Relaxed structures from a DFT study of Ba on Si's site in Si3N4 (P31c)

They can include metastable forms and reference structures, such as a clean host or a free molecule. Learned potentials proposed many of the starting structures, and made any amorphous part.

A periodic cell (BaN48Si35, charge -2), relaxed in r2SCAN:
84
Lattice="3.8763 -6.7139 5.6197 -7.7525 0 5.6197 -3.8763 -6.7139 -5.6197" pbc="T T T"
N -3.844 -6.713 -4.006
N -2.669 -8.843 -2.616
N -6.333 -6.723 -2.575
N -2.603 -4.558 -2.618
N -1.514 -11.307 -1.5
N -5.029 -9.25 -1.3
N -1.012 -6.34 -1.284
N -1.117 -2.644 -1.294
Si -3.506 -8.276 -1.193
N -3.88 -6.598 -1.243
N -8.787 -6.408 -1.241
Si -5.503 -6.107 -1.164
Si -2.531 -5.532 -1.196
N -5.626 -4.386 -1.135
Si -6.196 -9.529 -0.02
Si -0.215 -7.313 -0.038
Si -7.959 -7.243 0.018
Si -2.256 -2.892 -0.007
Si -5.218 -3.26 0.061
Ba -3.415 -11.004 0.161
N -2.718 -8.607 0.192
N -6.298 -6.758 0.223
N -2.632 -4.564 0.228
N -5.543 -9.033 1.544
N -8.75 -7.032 1.544
N -1.014 -6.977 1.516
N -1.647 -2.303 1.519
Si 0.252 -11.673 1.63
Si -10.298 -7.833 1.632
Si -2.527 -7.814 1.609
N -4.985 -4.057 1.573
Si -1.594 -0.552 1.633
N -1.228 -10.965 1.729
Si -5.464 -7.274 1.661
N -3.862 -6.661 1.709
Si -3.523 -4.991 1.654
N -7.717 -4.468 2.468
N 0.055 -4.475 2.563
N -3.855 -11.171 2.684
Si -7.957 -6.154 2.82
Si -0.179 -6.194 2.78
Si -6.158 -3.818 2.806
Si 1.685 -3.821 2.823
Si -9.084 -3.43 2.756
Si -1.292 -3.414 2.802
Si -4.086 -12.88 2.883
Si -2.223 -10.499 2.934
Si -5.23 -10.129 2.887
N -6.467 -11.329 3.023
N -2.636 -8.808 3.048
N 1.39 -6.877 3.012
N -6.303 -6.663 3.028
N -2.585 -4.568 3.035
N -6.5 -2.129 3.017
N -1.003 -6.413 4.346
Si 2.322 -6.221 4.322
N -5.534 -4.377 4.326
N -4.992 -9.318 4.374
Si -2.547 -5.581 4.438
Si -7.399 -1.732 4.444
Si -6.462 -12.283 4.484
Si -3.545 -8.397 4.463
N -3.861 -6.689 4.48
Si -5.502 -6.114 4.472
N -7.65 -8.838 5.12
N 0.025 -8.987 5.31
N -3.876 -2.204 5.266
Si -6.274 -9.569 5.586
Si -0.2 -7.327 5.605
Si -5.208 -3.253 5.594
N 1.462 -6.795 5.781
N -2.607 -4.541 5.824
N -6.483 -2.123 5.83
N -6.524 -11.285 5.856
N -2.58 -8.769 5.851
N -6.322 -6.612 5.873
N -5.504 -9.029 7.101
N -4.975 -4.037 7.101
Si -5.506 -7.307 7.215
N -0.988 -6.975 7.153
Si -2.542 -7.794 7.275
N -3.864 -6.683 7.268
Si -3.542 -4.979 7.267
N -3.817 -6.778 10.054

A periodic cell (BaN48Si35), relaxed in r2SCAN:
84
Lattice="3.8763 -6.7139 5.6197 -7.7525 0 5.6197 -3.8763 -6.7139 -5.6197" pbc="T T T"
N -3.847 -6.678 -4.005
N -2.636 -8.836 -2.627
N -6.333 -6.711 -2.578
N -2.634 -4.525 -2.617
N -1.502 -11.261 -1.492
N -4.978 -9.239 -1.272
N -1.133 -6.394 -1.322
N -1.112 -2.636 -1.257
Si -3.488 -8.253 -1.247
N -3.914 -6.607 -1.22
N -8.802 -6.384 -1.238
Si -5.537 -6.111 -1.154
Si -2.61 -5.494 -1.213
N -5.61 -4.389 -1.131
Si -6.194 -9.53 -0.022
Si -0.891 -7.515 -0.043
Si -7.988 -7.251 0.01
Si -2.258 -2.883 0.014
N -2.403 -8.432 0.104
Si -5.207 -3.265 0.078
Ba -3.399 -10.954 0.158
N -6.33 -6.767 0.219
N -2.652 -4.559 0.231
N -5.48 -9.036 1.52
N -8.767 -7.02 1.534
N -1.642 -2.288 1.535
Si 0.238 -11.633 1.627
Si -10.306 -7.815 1.614
Si -5.503 -7.281 1.644
N -1.095 -6.923 1.577
N -5.004 -4.072 1.592
Si -1.596 -0.539 1.631
N -1.219 -10.872 1.705
Si -2.581 -7.767 1.715
N -3.904 -6.667 1.69
Si -3.534 -4.983 1.662
N -7.723 -4.51 2.533
N 0.053 -4.464 2.55
N -3.844 -11.18 2.672
Si -7.981 -6.187 2.832
Si -0.174 -6.171 2.788
Si -6.168 -3.845 2.837
Si 1.678 -3.833 2.799
Si -9.055 -3.461 2.835
Si -1.289 -3.405 2.804
Si -4.09 -12.884 2.882
Si -2.22 -10.512 2.949
Si -5.203 -10.136 2.874
N -6.475 -11.288 3.015
N -2.66 -8.826 3.047
N 1.405 -6.839 2.99
N -6.342 -6.731 3.022
N -2.588 -4.551 3.039
N -6.493 -2.147 3.035
Si 2.331 -6.192 4.328
N -4.948 -9.339 4.375
N -0.983 -6.39 4.357
Si -5.501 -6.199 4.425
Si -2.533 -5.569 4.439
N -5.575 -4.453 4.369
Si -6.471 -12.249 4.467
Si -3.517 -8.391 4.483
N -3.837 -6.69 4.454
Si -7.393 -1.72 4.454
N 0.028 -8.98 5.328
N -3.882 -2.22 5.27
N -7.127 -8.216 5.398
Si -0.197 -7.319 5.613
Si -5.219 -3.28 5.593
Si -6.065 -9.557 5.67
N -6.602 -11.177 5.811
N -6.26 -7.033 5.753
N 1.462 -6.763 5.781
N -2.592 -4.538 5.827
N -6.479 -2.124 5.834
N -2.568 -8.773 5.859
N -4.994 -4.089 7.086
N -5.381 -9.073 7.177
N -0.987 -6.971 7.157
Si -2.524 -7.808 7.29
Si -5.454 -7.366 7.268
N -3.848 -6.688 7.269
Si -3.53 -4.986 7.256
N -3.812 -6.757 10.058

A periodic cell (BaN48Si35, charge +2), relaxed in r2SCAN:
84
Lattice="3.8763 -6.7139 5.6197 -7.7525 0 5.6197 -3.8763 -6.7139 -5.6197" pbc="T T T"
N -3.853 -6.696 -4.032
N -6.286 -6.624 -2.664
N -2.612 -8.829 -2.628
N -2.577 -4.58 -2.614
N -1.483 -11.245 -1.463
N -4.976 -9.223 -1.276
N -3.889 -6.598 -1.251
N -8.753 -6.437 -1.33
N -1.054 -6.447 -1.299
N -5.506 -4.342 -1.276
N -1.119 -2.637 -1.267
Si -3.45 -8.237 -1.243
Si -5.505 -6.096 -1.209
Si -2.545 -5.548 -1.175
Si -6.209 -9.528 -0.046
Si -7.975 -7.252 -0.03
Si -5.199 -3.234 0.031
Si -2.263 -2.884 -0.001
Ba -3.443 -10.932 0.083
N -2.382 -8.397 0.103
Si -0.594 -7.407 0.1
N -6.329 -6.72 0.167
N -2.644 -4.557 0.217
N -0.158 -9.394 0.763
N -0.681 -10.33 1.462
N -5.497 -9.018 1.491
N -8.783 -7.006 1.492
N -5.021 -4.059 1.531
N -1.653 -2.289 1.52
Si 0.531 -11.791 1.572
Si -10.287 -7.857 1.594
Si -5.518 -7.254 1.609
N -1.112 -6.862 1.629
Si -3.548 -4.953 1.649
Si -1.602 -0.563 1.584
Si -2.606 -7.695 1.65
N -3.93 -6.626 1.671
N -7.724 -4.515 2.486
N -3.807 -11.135 2.609
N 0.057 -4.432 2.602
Si -4.068 -12.888 2.81
Si -5.251 -10.116 2.825
Si -7.985 -6.197 2.804
Si -0.191 -6.125 2.838
Si -6.169 -3.849 2.803
Si 1.697 -3.824 2.809
Si -9.017 -3.46 2.848
Si -1.304 -3.388 2.81
Si -2.281 -10.366 2.95
N -6.454 -11.333 2.971
N -2.721 -8.743 3.029
N -6.37 -6.756 2.998
N 1.382 -6.826 2.98
N -2.612 -4.535 3.034
N -6.522 -2.157 2.994
Si 2.346 -6.186 4.294
N -5.616 -4.457 4.347
Si -6.407 -12.349 4.376
N -5.096 -9.301 4.354
N -1.029 -6.368 4.368
Si -2.604 -5.562 4.431
Si -7.392 -1.739 4.431
Si -3.607 -8.348 4.483
N -3.945 -6.675 4.477
Si -5.631 -6.212 4.459
N 0.032 -8.955 5.293
N -3.89 -2.221 5.252
Si -0.202 -7.299 5.587
Si -5.227 -3.292 5.57
Si -6.046 -9.729 5.722
N -6.514 -7.052 5.745
N -6.345 -11.394 5.794
N -2.616 -8.794 5.813
N 1.465 -6.727 5.758
N -2.613 -4.535 5.815
N -6.489 -2.138 5.815
N -1.007 -6.97 7.12
N -5.009 -4.088 7.075
N -5.44 -9.082 7.169
Si -5.562 -7.346 7.202
N -3.917 -6.711 7.221
Si -3.563 -5.008 7.223
Si -2.565 -7.813 7.255
N -3.807 -6.777 10.023

A periodic cell (BaN48Si35, charge -1, atomic moments summing to 0.7 μB), relaxed in r2SCAN:
84
Lattice="3.8763 -6.7139 5.6197 -7.7525 0 5.6197 -3.8763 -6.7139 -5.6197" pbc="T T T"
N -3.846 -6.706 -3.998
N -2.651 -8.837 -2.621
N -6.329 -6.714 -2.572
N -2.608 -4.554 -2.607
N -1.495 -11.275 -1.483
N -5 -9.239 -1.277
N -1.029 -6.337 -1.29
N -1.119 -2.636 -1.28
Si -3.467 -8.264 -1.2
N -3.882 -6.601 -1.227
N -8.789 -6.404 -1.237
Si -5.506 -6.109 -1.156
Si -2.549 -5.521 -1.188
N -5.613 -4.386 -1.131
Si -6.19 -9.525 -0.015
Si -0.33 -7.279 -0.003
Si -7.964 -7.244 0.021
Si -2.257 -2.888 0.006
N -2.523 -8.54 0.136
Si -5.214 -3.258 0.069
Ba -3.395 -10.968 0.175
N -6.304 -6.76 0.226
N -2.632 -4.561 0.239
N -5.512 -9.032 1.54
N -8.756 -7.02 1.543
N -1.645 -2.297 1.53
Si 0.249 -11.674 1.65
Si -10.298 -7.827 1.627
Si -2.529 -7.803 1.625
N -1.016 -6.967 1.565
N -4.99 -4.06 1.581
Si -1.594 -0.55 1.64
N -1.208 -10.913 1.727
Si -5.469 -7.272 1.659
N -3.864 -6.665 1.7
Si -3.524 -4.986 1.664
N -7.723 -4.464 2.475
N 0.058 -4.464 2.578
N -3.849 -11.17 2.693
Si -0.172 -6.172 2.816
Si -7.963 -6.148 2.813
Si -6.162 -3.818 2.813
Si 1.687 -3.818 2.824
Si -9.082 -3.433 2.788
Si -1.287 -3.402 2.816
Si -4.085 -12.88 2.888
Si -2.217 -10.498 2.946
Si -5.223 -10.132 2.883
N -6.47 -11.317 3.026
N -2.654 -8.809 3.044
N 1.401 -6.846 3.016
N -6.318 -6.678 3.026
N -2.583 -4.56 3.044
N -6.506 -2.129 3.019
Si 2.332 -6.199 4.336
N -5.555 -4.389 4.341
N -5.004 -9.304 4.377
N -1.003 -6.402 4.366
Si -2.55 -5.572 4.448
Si -7.398 -1.727 4.448
Si -6.46 -12.285 4.478
Si -3.54 -8.383 4.469
N -3.871 -6.682 4.482
Si -5.519 -6.126 4.464
N -7.583 -8.81 5.097
N 0.027 -8.98 5.323
N -3.874 -2.207 5.275
Si -6.181 -9.616 5.629
Si -0.197 -7.32 5.618
Si -5.211 -3.257 5.598
N 1.463 -6.776 5.79
N -6.361 -6.718 5.832
N -2.602 -4.537 5.834
N -6.482 -2.12 5.832
N -6.541 -11.281 5.858
N -2.584 -8.77 5.853
N -5.513 -9.031 7.128
N -4.986 -4.054 7.099
Si -5.513 -7.306 7.225
N -0.991 -6.969 7.16
Si -2.543 -7.793 7.279
N -3.872 -6.683 7.263
Si -3.543 -4.98 7.267
N -3.816 -6.771 10.059

A periodic cell (BaN48Si35, charge +1, atomic moments summing to 0.7 μB), relaxed in r2SCAN:
84
Lattice="3.8763 -6.7139 5.6197 -7.7525 0 5.6197 -3.8763 -6.7139 -5.6197" pbc="T T T"
N -3.844 -6.674 -4.013
N -2.618 -8.823 -2.634
N -6.334 -6.714 -2.578
N -2.639 -4.524 -2.627
N -1.566 -11.288 -1.508
N -4.96 -9.246 -1.261
N -1.133 -6.394 -1.322
N -1.119 -2.621 -1.26
Si -3.476 -8.246 -1.245
N -3.909 -6.605 -1.227
N -8.799 -6.384 -1.237
Si -5.533 -6.107 -1.156
Si -2.606 -5.489 -1.218
N -5.616 -4.385 -1.138
Si -6.189 -9.523 -0.016
Si -0.89 -7.511 -0.044
Si -7.974 -7.244 0.011
Si -2.256 -2.889 0.019
N -2.393 -8.444 0.101
Si -5.209 -3.269 0.079
Ba -3.423 -10.971 0.194
N -6.32 -6.765 0.218
N -2.643 -4.562 0.231
N -5.477 -9.037 1.524
N -8.762 -7.003 1.527
N -1.629 -2.29 1.539
Si 0.218 -11.629 1.632
Si -10.294 -7.796 1.604
Si -5.497 -7.278 1.646
N -1.092 -6.918 1.58
N -4.997 -4.074 1.591
Si -1.59 -0.541 1.642
N -1.251 -10.884 1.683
Si -2.577 -7.771 1.714
N -3.896 -6.668 1.687
Si -3.528 -4.984 1.662
N -7.723 -4.504 2.533
N 0.077 -4.465 2.598
N -3.863 -11.183 2.669
Si 1.671 -3.786 2.726
Si -7.976 -6.181 2.836
Si -0.179 -6.189 2.802
Si -6.164 -3.848 2.832
Si -9.057 -3.46 2.834
Si -1.297 -3.394 2.821
Si -4.087 -12.894 2.883
Si -2.231 -10.516 2.945
Si -5.22 -10.127 2.884
N -6.518 -11.269 3.036
N -2.662 -8.83 3.046
N 1.408 -6.844 2.993
N -6.338 -6.728 3.021
N -2.575 -4.555 3.04
N -6.492 -2.149 3.036
Si 2.327 -6.285 4.345
N -4.952 -9.338 4.382
N -0.979 -6.391 4.365
Si -5.497 -6.197 4.423
Si -2.533 -5.57 4.441
N -5.564 -4.449 4.364
Si -6.451 -12.254 4.473
Si -3.517 -8.389 4.482
N -3.833 -6.688 4.456
Si -7.384 -1.732 4.454
N 0.031 -8.983 5.335
N -3.87 -2.212 5.262
N -7.129 -8.212 5.397
Si -0.209 -7.33 5.622
Si -5.203 -3.269 5.569
Si -6.078 -9.554 5.671
N -6.646 -11.173 5.798
N -6.259 -7.03 5.751
N 1.458 -6.766 5.785
N -2.579 -4.536 5.83
N -6.473 -2.125 5.839
N -2.567 -8.772 5.859
N -4.985 -4.082 7.072
N -5.39 -9.072 7.177
N -0.993 -6.969 7.162
Si -3.52 -4.992 7.243
Si -2.527 -7.812 7.292
Si -5.452 -7.367 7.255
N -3.849 -6.686 7.272
N -3.805 -6.754 10.059

A periodic cell (BaN48Si35, charge -2), relaxed in r2SCAN:
84
Lattice="3.8763 -6.7139 5.6197 -7.7525 0 5.6197 -3.8763 -6.7139 -5.6197" pbc="T T T"
N -3.897 -6.732 -4.006
N -2.627 -8.775 -2.588
N -6.361 -6.681 -2.603
N -2.648 -4.584 -2.629
N -1.585 -11.108 -1.313
N -5.126 -9.226 -1.31
N -8.835 -6.43 -1.285
N -1.046 -6.385 -1.31
N -5.573 -4.432 -1.264
N -1.224 -2.603 -1.304
N -3.886 -6.714 -1.211
Si -2.584 -5.601 -1.16
Si -3.552 -8.428 -1.106
Si -5.507 -6.164 -1.149
Si -1.481 -9.973 0.021
Si -6.212 -9.584 -0.022
Si -8.005 -7.278 -0.018
Si -0.262 -7.174 0.035
Si -5.309 -3.281 0.035
Si -2.336 -2.894 0.025
N -2.776 -9.021 0.178
N -6.389 -6.757 0.189
N -2.706 -4.55 0.188
N -1.242 -10.918 1.533
N -5.663 -9.031 1.523
N -8.815 -7.002 1.498
N -0.903 -6.713 1.473
N -1.717 -2.28 1.517
Si 0.278 -11.766 1.608
Si -10.328 -7.838 1.63
Si -5.48 -7.279 1.616
N -4.01 -6.622 1.631
Si -3.589 -5.074 1.629
N -5.023 -3.999 1.56
Si -1.657 -0.554 1.631
N -3.993 -11.256 2.478
N -7.739 -4.496 2.475
N 0.034 -4.288 2.571
Si -0.207 -5.941 2.725
Si -4.145 -12.914 2.823
Si -2.467 -10.607 2.82
Si -5.265 -10.119 2.791
Ba -0.26 -8.791 2.79
Si -7.983 -6.194 2.795
Si -6.174 -3.819 2.802
Si 1.629 -3.728 2.845
Si -9.059 -3.467 2.778
Si -1.395 -3.365 2.832
N -6.549 -11.298 3.018
N -6.383 -6.743 3.014
N 1.444 -6.603 2.977
N -2.621 -4.569 3
N -6.594 -2.138 3.035
N -2.731 -9.005 3.125
N -5.117 -9.316 4.334
N -0.982 -6.368 4.313
N -5.585 -4.416 4.325
Si -6.47 -12.287 4.432
Si -3.584 -8.448 4.398
N -3.86 -6.725 4.444
Si -5.488 -6.169 4.375
Si 2.255 -6.098 4.421
Si -2.563 -5.6 4.389
Si -7.477 -1.7 4.453
N -3.931 -2.247 5.273
N -0.046 -8.918 5.383
N -7.817 -8.924 5.462
Si -6.228 -9.576 5.607
Si -0.238 -7.196 5.645
Si -5.261 -3.288 5.6
N -6.568 -11.282 5.828
N -6.284 -6.763 5.757
N 1.413 -6.708 5.81
N -2.679 -4.577 5.793
N -6.552 -2.135 5.828
N -2.704 -8.836 5.862
N -5.533 -9.007 7.143
N -5.04 -4.072 7.14
Si -5.484 -7.228 7.196
N -1.06 -7.038 7.16
Si -3.56 -4.986 7.231
Si -2.595 -7.849 7.258
N -3.864 -6.688 7.258
N -3.89 -6.72 10.074

A periodic cell (BaN48Si35, atomic moments summing to 1.4 μB), relaxed in r2SCAN:
84
Lattice="3.8763 -6.7139 5.6197 -7.7525 0 5.6197 -3.8763 -6.7139 -5.6197" pbc="T T T"
N -3.895 -6.732 -3.959
N -2.629 -8.77 -2.577
N -6.353 -6.682 -2.585
N -2.642 -4.587 -2.615
N -1.643 -11.095 -1.295
N -5.1 -9.256 -1.303
N -8.83 -6.421 -1.275
N -1.04 -6.389 -1.308
N -5.569 -4.416 -1.27
N -1.223 -2.598 -1.3
Si -3.587 -8.406 -1.166
N -3.88 -6.704 -1.085
Si -5.525 -6.139 -1.143
Si -2.556 -5.581 -1.15
Si -1.401 -10.016 0.031
Si -6.222 -9.601 -0.024
Si -8.008 -7.275 -0.017
Si -0.238 -7.151 0.038
Si -5.31 -3.273 0.036
Si -2.327 -2.877 0.029
N -2.842 -9.126 0.171
N -6.375 -6.752 0.204
N -2.698 -4.545 0.203
N -1.233 -10.917 1.54
N -5.655 -9.044 1.517
N -8.807 -7.005 1.504
N -0.926 -6.742 1.471
N -1.713 -2.275 1.526
Si 0.291 -11.77 1.622
Si -10.321 -7.833 1.627
Si -5.54 -7.319 1.626
N -3.972 -6.659 1.612
Si -3.575 -5.007 1.634
N -5.036 -4.029 1.555
Si -1.659 -0.55 1.64
N -3.994 -11.265 2.471
N -7.741 -4.492 2.474
N 0.031 -4.299 2.541
Si -0.212 -5.954 2.718
Si -4.147 -12.921 2.829
Si -2.472 -10.614 2.812
Si -5.269 -10.139 2.796
Ba -0.221 -8.8 2.827
Si -7.985 -6.182 2.79
Si -6.183 -3.812 2.808
Si 1.62 -3.732 2.825
Si -9.053 -3.459 2.781
Si -1.383 -3.374 2.812
N -6.56 -11.299 3.023
N -6.369 -6.726 3.009
N 1.443 -6.597 2.971
N -2.622 -4.569 3.001
N -6.601 -2.133 3.026
N -2.742 -8.997 3.067
N -5.122 -9.316 4.327
N -3.865 -6.721 4.32
N -0.98 -6.371 4.309
N -5.584 -4.406 4.327
Si -6.469 -12.287 4.436
Si -3.586 -8.46 4.369
Si -5.496 -6.147 4.381
Si 2.239 -6.107 4.428
Si -2.549 -5.601 4.39
Si -7.477 -1.691 4.451
N -3.92 -2.241 5.268
N -0.044 -8.919 5.405
N -7.829 -8.908 5.463
Si -6.223 -9.573 5.611
Si -5.26 -3.277 5.6
Si -0.24 -7.193 5.656
N -6.587 -11.274 5.83
N -2.701 -8.822 5.836
N -6.275 -6.757 5.758
N 1.412 -6.706 5.822
N -2.684 -4.587 5.788
N -6.549 -2.124 5.829
N -5.54 -9.005 7.143
N -5.037 -4.062 7.141
Si -2.596 -7.845 7.248
Si -5.479 -7.231 7.198
N -1.063 -7.039 7.165
N -3.865 -6.686 7.222
Si -3.564 -4.987 7.231
N -3.899 -6.708 10.078

A periodic cell (BaN48Si35, charge +2, atomic moments summing to 1.4 μB), relaxed in r2SCAN:
84
Lattice="3.8763 -6.7139 5.6197 -7.7525 0 5.6197 -3.8763 -6.7139 -5.6197" pbc="T T T"
N -3.892 -6.737 -3.96
N -2.633 -8.773 -2.564
N -6.342 -6.652 -2.583
N -2.649 -4.589 -2.605
N -1.64 -11.099 -1.306
N -5.05 -9.257 -1.271
N -8.802 -6.41 -1.265
N -1.078 -6.386 -1.289
N -5.581 -4.393 -1.295
N -1.231 -2.619 -1.29
Si -3.558 -8.388 -1.136
Si -5.516 -6.138 -1.124
Si -2.578 -5.571 -1.123
N -3.883 -6.696 -1.029
Si -1.385 -10.024 0.01
Si -6.209 -9.585 -0.029
Si -7.981 -7.253 0.009
Si -0.253 -7.17 0.021
Si -5.287 -3.271 0.015
Si -2.321 -2.897 0.055
N -2.764 -9.024 0.244
N -6.317 -6.732 0.27
N -2.73 -4.574 0.261
N -1.211 -10.933 1.513
N -5.621 -9.046 1.527
N -8.833 -7.002 1.497
N -0.936 -6.778 1.473
N -5.071 -4.067 1.526
N -1.698 -2.261 1.531
Si 0.317 -11.789 1.615
Si -10.332 -7.846 1.622
Si -1.651 -0.54 1.635
Si -5.572 -7.33 1.739
Si -3.582 -4.975 1.732
N -4.02 -6.608 2.301
N -3.997 -11.264 2.433
N -7.759 -4.504 2.464
N 0.042 -4.307 2.522
Si -2.439 -10.714 2.744
Si -0.197 -5.963 2.702
Si -4.147 -12.93 2.829
Si -5.305 -10.189 2.774
Si -8.061 -6.182 2.797
Si -6.218 -3.804 2.782
Si 1.629 -3.733 2.817
Si -9.056 -3.465 2.786
Si -1.333 -3.336 2.818
Ba -0.168 -8.845 2.853
N -6.571 -11.334 3.011
N -2.686 -9.025 3.036
N 1.449 -6.61 2.959
N -2.599 -4.485 3.031
N -6.633 -2.129 2.98
N -6.486 -6.775 3.061
N -3.921 -6.692 3.87
N -5.122 -9.335 4.297
Si -3.628 -8.497 4.337
N -0.984 -6.386 4.294
N -5.593 -4.379 4.301
Si -6.462 -12.31 4.438
Si -5.613 -6.093 4.357
Si 2.244 -6.109 4.42
Si -2.488 -5.54 4.363
Si -7.486 -1.702 4.44
N -3.898 -2.219 5.273
N -7.818 -8.915 5.445
N -0.033 -8.925 5.41
Si -6.223 -9.591 5.606
Si -5.25 -3.253 5.588
Si -0.227 -7.195 5.652
N -6.572 -11.284 5.822
N -2.686 -8.778 5.752
N -6.27 -6.754 5.756
N 1.414 -6.697 5.819
N -2.693 -4.591 5.776
N -6.547 -2.123 5.814
N -5.537 -9.012 7.129
N -3.865 -6.687 7.096
N -5.036 -4.054 7.123
Si -2.59 -7.832 7.216
Si -5.476 -7.24 7.189
N -1.058 -7.043 7.158
Si -3.581 -4.987 7.213
N -3.897 -6.719 10.045

A periodic cell (BaN48Si35, charge +4), relaxed in r2SCAN:
84
Lattice="3.8763 -6.7139 5.6197 -7.7525 0 5.6197 -3.8763 -6.7139 -5.6197" pbc="T T T"
N -3.859 -6.723 -3.957
N -2.56 -8.779 -2.553
N -6.257 -6.458 -2.636
N -2.606 -4.559 -2.616
N -5.155 -9.19 -1.409
N -1.65 -11.094 -1.276
Si -3.645 -8.389 -1.32
N -8.796 -6.413 -1.258
N -1.002 -6.366 -1.285
N -1.177 -2.574 -1.321
Si -2.508 -5.558 -1.159
N -5.537 -4.431 -1.248
N -3.826 -6.711 -1.123
Si -5.434 -6.153 -1.021
N -0.155 -8.896 -0.157
Si -6.2 -9.604 -0.128
Si -2.336 -2.863 -0.056
Si -1.406 -10.047 0.032
Si -8.002 -7.254 0.035
Si -0.227 -7.139 0.054
Si -5.218 -3.301 0.055
N -3.016 -9.123 0.176
N -6.356 -6.758 0.237
N -2.68 -4.536 0.191
N -3.678 -8.944 1.28
N -5.206 -9.024 1.373
N -1.179 -10.905 1.535
N -8.795 -6.96 1.529
N -0.89 -6.743 1.507
N -1.754 -2.274 1.492
Si 0.381 -11.759 1.635
Si -10.279 -7.822 1.641
Si -3.506 -5.062 1.626
N -4.99 -4.091 1.555
Si -1.597 -0.579 1.584
Si -5.478 -7.166 1.657
N -3.904 -6.707 1.702
N -3.892 -11.196 2.539
N -7.707 -4.458 2.476
N 0.046 -4.306 2.543
Si -1.395 -3.407 2.745
Si -4.185 -12.903 2.845
Si -2.24 -11.373 2.761
Si -7.976 -6.135 2.81
Si -0.144 -5.969 2.76
Si -6.14 -3.811 2.817
Si 1.635 -3.754 2.823
Si -9.039 -3.427 2.78
Si -5.202 -10.169 2.872
Ba -1.793 -8.455 2.926
N -6.499 -11.283 3.013
N -6.359 -6.734 3.027
N 1.455 -6.617 3.027
N -2.619 -4.591 3.023
N -6.507 -2.129 3.074
N -0.972 -6.342 4.329
N -5.539 -4.395 4.34
N -5.131 -9.309 4.363
Si -5.491 -6.109 4.402
Si 2.277 -6.112 4.447
Si -2.54 -5.582 4.437
Si -6.451 -12.293 4.453
N -3.861 -6.751 4.482
Si -7.437 -1.699 4.474
Si -4.065 -8.288 5.231
N -0.052 -8.911 5.254
N -3.881 -2.228 5.399
Si -6.338 -9.583 5.615
Si -0.187 -7.207 5.617
Si -5.248 -3.285 5.638
N -6.583 -11.264 5.817
N -6.248 -6.784 5.775
N 1.441 -6.684 5.834
N -2.626 -4.559 5.82
N -2.626 -8.837 5.895
N -6.516 -2.12 5.862
N -5.443 -8.971 7.03
N -0.987 -7.029 7.164
N -3.834 -6.728 7.246
Si -3.54 -4.996 7.231
N -5.013 -4.1 7.16
Si -2.492 -7.839 7.344
Si -5.51 -7.215 7.278
N -3.861 -6.705 10.076

A periodic cell (BaN48Si35, charge +4, atomic moments summing to 1.4 μB), relaxed in r2SCAN:
84
Lattice="3.8763 -6.7139 5.6197 -7.7525 0 5.6197 -3.8763 -6.7139 -5.6197" pbc="T T T"
N -3.857 -6.727 -3.925
N -6.258 -6.476 -2.626
N -2.615 -4.569 -2.595
N -2.547 -8.766 -2.522
N -5.137 -9.169 -1.386
N -1.608 -11.109 -1.294
N -0.99 -6.361 -1.285
N -5.552 -4.428 -1.255
N -1.174 -2.578 -1.313
Si -3.607 -8.392 -1.244
N -8.811 -6.453 -1.247
Si -2.498 -5.55 -1.132
N -3.824 -6.699 -1.027
Si -5.44 -6.148 -1.025
Si -6.19 -9.613 -0.118
N -0.158 -8.912 -0.141
Si -2.339 -2.837 -0.059
Si -1.43 -10.063 0.028
Si -8.002 -7.268 0.044
Si -0.214 -7.157 0.041
Si -5.24 -3.268 0.017
N -2.97 -9.15 0.191
N -6.347 -6.765 0.241
N -2.685 -4.506 0.202
N -3.68 -9.161 1.339
N -5.2 -9.056 1.389
N -1.191 -10.929 1.533
N -8.792 -6.967 1.536
N -0.855 -6.701 1.484
N -5.014 -4.013 1.541
N -1.759 -2.263 1.495
Si 0.374 -11.762 1.649
Si -5.474 -7.202 1.645
Si -3.533 -4.929 1.641
Si -1.598 -0.572 1.588
Si -10.278 -7.826 1.661
N -3.879 -6.617 1.695
N -7.718 -4.456 2.472
N -3.928 -11.261 2.577
N 0.058 -4.283 2.559
Si -2.268 -11.378 2.756
Ba -1.75 -8.447 2.846
Si -7.973 -6.133 2.803
Si -0.122 -5.95 2.75
Si -6.163 -3.789 2.809
Si 1.651 -3.742 2.839
Si -9.058 -3.431 2.791
Si -1.372 -3.372 2.762
Si -4.192 -12.951 2.86
Si -5.214 -10.198 2.881
N -6.517 -11.306 3.022
N -6.345 -6.732 3.011
N 1.465 -6.617 3.018
N -2.621 -4.537 3.032
N -6.529 -2.117 3.063
N -0.967 -6.327 4.312
N -5.551 -4.378 4.331
N -5.143 -9.312 4.362
N -3.858 -6.729 4.356
Si -5.5 -6.086 4.381
Si 2.284 -6.113 4.44
Si -2.523 -5.562 4.415
Si -6.455 -12.308 4.463
Si -7.439 -1.701 4.479
N -0.055 -8.896 5.226
Si -4.074 -8.247 5.168
N -3.873 -2.237 5.404
Si -6.337 -9.597 5.633
Si -0.188 -7.196 5.604
Si -5.249 -3.281 5.642
N -6.216 -6.817 5.748
N -6.574 -11.281 5.831
N 1.442 -6.681 5.831
N -2.628 -4.573 5.817
N -2.649 -8.811 5.852
N -6.515 -2.118 5.872
N -5.486 -8.991 7.069
N -0.989 -7.051 7.157
N -3.843 -6.738 7.181
Si -3.546 -5 7.228
N -5.017 -4.101 7.156
Si -2.502 -7.845 7.319
Si -5.514 -7.242 7.273
N -3.863 -6.717 10.075
